Relaxed structures: Zr2Rh2BiSb

Films of Zr2Rh2BiSb with (11-20) faces were cut to different thicknesses. Each has the bulk's composition, and bare surfaces. Indices refer to the conventional cell of the ordered crystal (R3m). On the cubic axes of the simpler crystal in which Sb and Bi aren't told apart, (11-20) is of the type {110}. The in-plane lattice was held at the bulk's, and all atoms relaxed.

The (11-20) surface of Zr2Rh2BiSb (R3m), 4.5 Å film, relaxed in PBE (VASP):
12
Lattice="7.8308 0 0 -2.5977 7.3674 0 0 0 15.2551" pbc="T T F"
Bi 1.246 1.898 6.149
Sb 3.885 5.546 6.327
Rh 3.977 2.744 6.647
Rh -1.27 6.406 6.657
Zr -1.301 3.695 6.773
Zr 1.341 7.338 6.761
Zr -0.002 0.011 8.482
Zr 2.64 3.654 8.494
Rh 0.029 2.723 8.598
Rh 2.678 6.428 8.608
Sb 5.184 1.862 8.928
Bi -0.053 5.582 9.107

The (11-20) surface of Zr2Rh2BiSb (R3m), 6.8 Å film, relaxed in PBE (VASP):
18
Lattice="7.8308 0 0 -2.5977 7.3674 0 0 0 17.5102" pbc="T T F"
Bi 1.207 1.919 6.212
Sb 3.84 5.586 6.366
Zr 3.912 0.023 6.609
Zr 6.468 3.712 6.629
Rh -1.274 6.401 6.645
Rh 3.991 2.736 6.684
Sb 5.318 1.771 8.755
Rh -0.056 2.746 8.755
Zr 2.716 3.623 8.755
Bi 0.124 5.453 8.755
Rh 2.628 6.497 8.755
Zr -2.528 7.304 8.755
Rh 3.991 2.736 10.826
Zr 3.912 0.023 10.901
Zr 6.468 3.712 10.881
Rh -1.274 6.401 10.866
Sb 3.84 5.586 11.145
Bi 1.207 1.919 11.298

The (11-20) surface of Zr2Rh2BiSb (R3m), 9.0 Å film, relaxed in PBE (VASP):
24
Lattice="7.8308 0 0 -2.5977 7.3674 0 0 0 19.7654" pbc="T T F"
Bi 1.216 1.912 6.187
Sb 3.834 5.591 6.359
Zr 3.908 0.016 6.667
Rh 3.986 2.74 6.69
Zr 6.473 3.715 6.657
Rh -1.279 6.404 6.659
Rh -0.045 2.743 8.701
Zr 2.681 3.667 8.664
Zr -2.581 7.329 8.667
Sb 5.273 1.807 8.819
Bi 0.065 5.491 8.846
Rh 2.652 6.475 8.768
Bi 1.364 1.807 10.919
Sb 3.974 5.491 10.947
Rh 3.951 2.791 10.998
Zr -1.282 3.645 11.099
Rh -1.343 6.426 11.064
Zr 1.383 7.35 11.102
Zr 7.772 0.031 13.108
Rh 0.02 2.72 13.106
Zr 2.609 3.699 13.099
Rh 2.687 6.424 13.075
Sb 5.133 1.907 13.406
Bi -0.083 5.596 13.579
